Mg2HfZrO6 (Fm-3m)

This crystal was modelled from Sr2HfZrO6 (Fm-3m) by replacing Sr by Mg.

The geometry is from PBEsol (VASP, 520 eV cutoff) under symmetry constraints. Single-point runs followed with the hybrid HSE06@PBE (GPAW) and LAK (VASP). Values from the machine-learned potential MACE-MPA-0 follow a separate relaxation.

Computing times, on virtual CPUs of a shared server
Method | k-points | One run
PBEsol (VASP) | 5×5×5 | not given
LAK (VASP) | 5×5×5 | not given
HSE06@PBE (GPAW) | 3×3×3 | 1.8 min on 4 CPUs
MACE-MPA-0 | n/a | under 1 s on 1 CPU
One run is the wall time to compute the 10-atom cell from scratch, at fixed geometry with those k-points, plus any analysis of its bands, orbitals and charges, which differs between methods.

A machine-learned potential finds that this structure, once disturbed, distorts and gains at least 560 meV per atom.

Cubic, Fm-3m (No. 225), with a = 8.109 Å
O 24e (0, 0, 0.249)
Mg 8c (1/4, 1/4, 1/4)
Zr 4b (0, 0, 1/2)
Hf 4a (0, 0, 0)

Hf has 6 O at 2.02 Å; Zr has 6 O at 2.04 Å.

Band gap (eV): PBEsol gives 0.78, HSE06@PBE gives 2.23, LAK gives 1.50
Formation energy (eV/atom): PBEsol gives −2.656, MACE-MPA-0 gives −2.659
Volume per atom (Å³): PBEsol gives 13.33, MACE-MPA-0 gives 13.70
Harmonic-mean electron mass (m_e): PBEsol gives 0.237
Highest TO phonon at Γ (cm⁻¹): PBEsol gives 929, MACE-MPA-0 gives 896

In PBEsol the gap is direct; the valence edge is mainly O p; the conduction edge is mainly Mg s and O s.

At 0 K, PBEsol finds it unstable, with imaginary vibration at the zone centre (down to 304i cm⁻¹).